Relaxed structures: Na2H6SnO6

Sheets with different numbers of (0001) layers were taken from layered Na2H6SnO6, stacked as in the bulk. Each sheet stands free in vacuum, and its atoms and in-plane lattice relaxed.

Na2H6SnO6 (R-3), relaxed in PBE+D3(BJ) (Quantum ESPRESSO):
{"group": "R-3", "cell": {"a": 5.963, "c": 14.007}, "sites": [["H", "18f", 0.0377, 0.2754, 0.1484], ["Na", "6c", 0, 0, 0.3341], ["O", "18f", 0.001, 0.2954, 0.0815], ["Sn", "3a", 0, 0, 0]]}

A sheet of Na2H6SnO6 (R-3), 1 layer, relaxed in PBE+D3(BJ) (Quantum ESPRESSO):
15
Lattice="5.9279 0 0 -2.964 5.1337 0 0 0 17.1452" pbc="T T F"
H -0.095 1.723 6.69
H 1.52 4.19 6.69
H -1.424 4.355 6.69
O -0.733 1.585 7.421
O 1.958 3.706 7.421
O -1.225 4.976 7.421
Na 2.964 1.711 8.177
Sn 0 0 8.573
Na 0 3.422 8.968
O 4.189 0.158 9.724
O 1.006 1.427 9.724
O 3.697 3.549 9.724
H 4.388 0.779 10.455
H 1.444 0.944 10.455
H 3.059 3.411 10.455

A sheet of Na2H6SnO6 (R-3), 2 layers, relaxed in PBE+D3(BJ) (Quantum ESPRESSO):
30
Lattice="5.9354 0 0 -2.9677 5.1402 0 0 0 21.7904" pbc="T T F"
H -0.101 1.718 6.713
H 1.53 4.194 6.713
H -1.429 4.369 6.713
O -0.726 1.592 7.457
O 1.952 3.715 7.457
O -1.226 4.973 7.457
Na 2.968 1.713 8.273
Sn 0 0 8.604
Na 0 3.427 8.951
O 4.209 0.22 9.768
O 1.054 1.385 9.768
O 3.64 3.535 9.768
H 1.393 0.848 10.528
H 4.504 0.783 10.528
H 3.005 3.509 10.528
H -1.393 2.579 11.262
H 1.431 2.644 11.262
H -0.038 5.058 11.262
O -1.054 2.042 12.022
O 1.726 3.207 12.022
O -0.673 5.032 12.022
Na 0 0 12.84
Sn 0 3.427 13.186
Na 2.968 1.713 13.517
O 0.726 1.835 14.333
O -1.742 3.594 14.333
O 1.016 4.852 14.333
H 0.101 1.709 15.077
H -1.539 4.198 15.077
H 1.437 4.373 15.077
